Relaxed structures: Cd3SSeTe

Biaxial strain was applied to Cd3SSeTe in the (11-20) plane. Positive strain is tensile. Indices refer to the conventional cell of the ordered crystal (P3m1). The atoms and the rest of the lattice relaxed, so that the only stress is the imposed one.

Cd3SSeTe (P3m1), -1% biaxial strain in the (11-20) plane, relaxed in PBEsol (VASP):
{"group": "Cm", "cell": {"a": 7.435, "b": 4.382, "c": 10.557, "beta": 90.0}, "sites": [["Cd", "2a", 0.0006, 0, 0.9923], ["Cd", "2a", 0.1683, 0.5, 0.3186], ["Cd", "2a", 0.3356, 0, 0.6898], ["S", "2a", 0.4997, 0.5, 0.7533], ["Se", "2a", 0.1644, 0.5, 0.0713], ["Te", "2a", 0.3314, 0, 0.4248]]}

Cd3SSeTe (P3m1), -2% biaxial strain in the (11-20) plane, relaxed in PBEsol (VASP):
{"group": "Cm", "cell": {"a": 7.36, "b": 4.428, "c": 10.451, "beta": 90.0}, "sites": [["Cd", "2a", 0.0011, 0, 0.993], ["Cd", "2a", 0.1701, 0.5, 0.3191], ["Cd", "2a", 0.3379, 0, 0.6909], ["S", "2a", 0.4992, 0.5, 0.7523], ["Se", "2a", 0.1618, 0.5, 0.0703], ["Te", "2a", 0.3298, 0, 0.4244]]}

Cd3SSeTe (P3m1), -3% biaxial strain in the (11-20) plane, relaxed in PBEsol (VASP):
{"group": "Cm", "cell": {"a": 7.285, "b": 4.475, "c": 10.344, "beta": 90.0}, "sites": [["Cd", "2a", 0.0012, 0, 0.9937], ["Cd", "2a", 0.1722, 0.5, 0.3197], ["Cd", "2a", 0.3409, 0, 0.6922], ["S", "2a", 0.4991, 0.5, 0.7513], ["Se", "2a", 0.1586, 0.5, 0.0692], ["Te", "2a", 0.328, 0, 0.4239]]}

Cd3SSeTe (P3m1), -3% biaxial strain in the (11-20) plane, other dimensions held, relaxed in PBEsol (VASP):
{"group": "Cm", "cell": {"a": 7.285, "b": 4.336, "c": 10.344, "beta": 90.0}, "sites": [["Cd", "2a", 0.0003, 0, 0.9924], ["Cd", "2a", 0.1692, 0.5, 0.3183], ["Cd", "2a", 0.3379, 0, 0.6917], ["S", "2a", 0.5, 0.5, 0.7518], ["Se", "2a", 0.1622, 0.5, 0.07], ["Te", "2a", 0.3303, 0, 0.4258]]}
